Relaxed structures: SnSi4C5

In SnSi4C5, one C atom in 15 (site 2 of 5) was replaced by B, N or P. All runs used one cell of 30 atoms, in which the atoms and the lattice relaxed.

B substituting for C (site 2 of 5) in SnSi4C5 (Cm), 1 in 15, relaxed in r2SCAN (VASP):
30
Lattice="5.2856 -4.7564 0.0114 5.2856 4.7564 0.0114 -3.8293 0 6.8322" pbc="T T T"
Si 7.141 -1.551 0.295
Si 1.855 -0.035 0.284
Si 7.154 1.585 0.314
C 2.193 -1.61 1.337
C 7.478 0.024 1.348
B 2.195 1.585 1.332
Sn 4.32 -1.583 1.71
Sn 9.605 -0.002 1.721
Sn 4.31 1.585 1.707
C 4.892 -3.171 3.014
C 4.927 -0.003 3
C 4.927 3.174 3
Si 1.49 -1.585 3.116
Si 6.776 -0.001 3.127
Si 1.475 1.585 3.162
C 1.993 -3.171 4.086
C 2.003 -0.008 4.104
C 2.003 3.178 4.104
Si 3.873 0.008 4.538
Si 3.873 3.163 4.538
Si 3.849 -3.171 4.555
C 4.351 -1.576 5.504
C -0.935 -0.009 5.493
C 4.36 1.585 5.53
Si 0.989 -3.171 5.723
Si 0.976 0.002 5.721
Si 0.976 3.169 5.721
C 1.486 -1.57 6.627
C 6.772 -0.015 6.639
C 1.521 1.585 6.624

B substituting for C (site 2 of 5) in SnSi4C5 (Cm), 1 in 15, relaxed in PBEsol (VASP):
30
Lattice="5.2839 -4.7555 0.01 5.2839 4.7555 0.01 -3.8299 0 6.8255" pbc="T T T"
Si 7.139 -1.549 0.293
Si 1.856 -0.036 0.283
Si 7.155 1.585 0.312
C 2.195 -1.609 1.335
C 7.479 0.024 1.345
B 2.193 1.585 1.331
Sn 4.319 -1.583 1.706
Sn 9.603 -0.002 1.716
Sn 4.311 1.585 1.702
C 4.887 -3.17 3.008
C 4.924 -0.003 2.992
C 4.924 3.174 2.992
Si 1.492 -1.584 3.112
Si 6.776 -0.002 3.122
Si 1.474 1.585 3.159
C 1.99 -3.17 4.08
C 2.002 -0.008 4.098
C 2.002 3.178 4.098
Si 3.868 0.009 4.534
Si 3.868 3.162 4.534
Si 3.843 -3.17 4.551
C 4.347 -1.576 5.497
C -0.937 -0.009 5.487
C 4.357 1.585 5.524
Si 0.986 -3.17 5.715
Si 0.972 0.003 5.712
Si 0.972 3.168 5.712
C 1.482 -1.57 6.621
C 6.766 -0.015 6.631
C 1.518 1.585 6.617

N substituting for C (site 2 of 5) in SnSi4C5 (Cm), 1 in 15, relaxed in r2SCAN (VASP):
30
Lattice="5.2631 -4.7413 0.0013 5.2631 4.7413 0.0013 -3.826 0 6.7547" pbc="T T T"
Si 7.117 -1.566 0.291
Si 1.854 -0.014 0.289
Si 7.124 1.58 0.302
C 2.167 -1.566 1.323
C 7.431 -0.015 1.324
N 2.15 1.58 1.315
Sn 4.286 -1.579 1.679
Sn 9.549 -0.002 1.68
Sn 4.339 1.58 1.693
C 4.888 -3.161 2.928
C 4.867 -0.006 2.955
C 4.867 3.167 2.955
Si 1.46 -1.584 3.076
Si 6.723 0.004 3.077
Si 1.451 1.58 3.085
C 1.986 -3.161 4.017
C 1.983 0.006 4.007
C 1.983 3.155 4.007
Si 3.852 -3.161 4.471
Si 3.84 0 4.491
Si 3.84 3.161 4.491
C 4.329 -1.592 5.468
C -0.935 0.012 5.467
C 4.323 1.58 5.46
Si 0.975 -3.161 5.639
Si 0.981 0.001 5.642
Si 0.981 3.16 5.642
C 1.5 -1.59 6.552
C 6.763 0.009 6.553
C 1.487 1.58 6.55

N substituting for C (site 2 of 5) in SnSi4C5 (Cm), 1 in 15, relaxed in PBEsol (VASP):
30
Lattice="5.2621 -4.7427 -0.0003 5.2621 4.7427 -0.0003 -3.8274 0 6.7502" pbc="T T T"
Si 7.118 -1.568 0.29
Si 1.856 -0.013 0.29
Si 7.124 1.581 0.301
C 2.169 -1.566 1.321
C 7.431 -0.014 1.321
N 2.152 1.581 1.313
Sn 4.285 -1.579 1.675
Sn 9.547 -0.002 1.674
Sn 4.339 1.581 1.69
C 4.884 -3.162 2.921
C 4.863 -0.007 2.949
C 4.863 3.169 2.949
Si 1.46 -1.585 3.074
Si 6.722 0.004 3.073
Si 1.454 1.581 3.081
C 1.985 -3.162 4.013
C 1.981 0.006 4.002
C 1.981 3.156 4.002
Si 3.848 -3.162 4.468
Si 3.835 -0.001 4.49
Si 3.835 3.163 4.49
C 4.327 -1.593 5.462
C -0.935 0.012 5.463
C 4.32 1.581 5.454
Si 0.97 -3.162 5.632
Si 0.977 0.001 5.636
Si 0.977 3.161 5.636
C 1.495 -1.59 6.547
C 6.757 0.009 6.546
C 1.483 1.581 6.546

P substituting for C (site 2 of 5) in SnSi4C5 (Cm), 1 in 15, relaxed in r2SCAN (VASP):
30
Lattice="5.3043 -4.8171 -0.0006 5.3043 4.8171 -0.0006 -3.8584 0 6.8886" pbc="T T T"
Si 7.139 -1.395 0.173
Si 1.835 -0.21 0.174
Si 7.206 1.606 0.277
C 2.194 -1.649 1.341
C 7.498 0.044 1.341
P 2.214 1.606 1.351
Sn 4.335 -4.81 1.724
Sn 4.335 -1.613 1.724
Sn 4.58 1.606 1.746
C 4.861 -3.211 3.034
C 4.937 -0.028 3.007
C 4.937 3.24 3.007
Si 1.487 -1.594 3.147
Si 6.791 -0.012 3.147
Si 1.37 1.606 3.377
C 1.972 -3.211 4.109
C 1.992 -0.014 4.143
C 1.992 3.225 4.143
Si 3.883 0.016 4.544
Si 3.883 3.195 4.544
Si 3.83 -3.211 4.572
C 4.343 -1.583 5.516
C -0.961 -0.023 5.517
C 4.37 1.606 5.541
Si 0.979 -3.211 5.753
Si 0.953 -0.002 5.766
Si 0.953 3.213 5.766
C 1.464 -1.587 6.671
C 6.769 -0.019 6.671
C 1.521 1.606 6.65

P substituting for C (site 2 of 5) in SnSi4C5 (Cm), 1 in 15, relaxed in PBEsol (VASP):
30
Lattice="5.3011 -4.8182 -0.0033 5.3011 4.8182 -0.0033 -3.8596 0 6.8807" pbc="T T T"
Si 7.135 -1.389 0.167
Si 1.834 -0.217 0.17
Si 7.204 1.606 0.273
C 2.195 -1.652 1.342
C 7.497 0.046 1.338
P 2.208 1.606 1.346
Sn 4.334 -4.812 1.719
Sn 4.334 -1.613 1.719
Sn 4.578 1.606 1.739
C 4.853 -3.212 3.024
C 4.932 -0.029 2.998
C 4.932 3.241 2.998
Si 1.489 -1.595 3.142
Si 6.79 -0.011 3.139
Si 1.368 1.606 3.377
C 1.967 -3.212 4.101
C 1.99 -0.016 4.138
C 1.99 3.228 4.138
Si 3.877 0.018 4.537
Si 3.877 3.194 4.537
Si 3.821 -3.212 4.568
C 4.338 -1.585 5.503
C -0.963 -0.021 5.506
C 4.366 1.606 5.532
Si 0.975 -3.212 5.745
Si 0.948 -0.002 5.757
Si 0.948 3.214 5.757
C 1.517 1.606 6.638
C 1.456 -1.589 6.663
C 6.757 -0.017 6.659
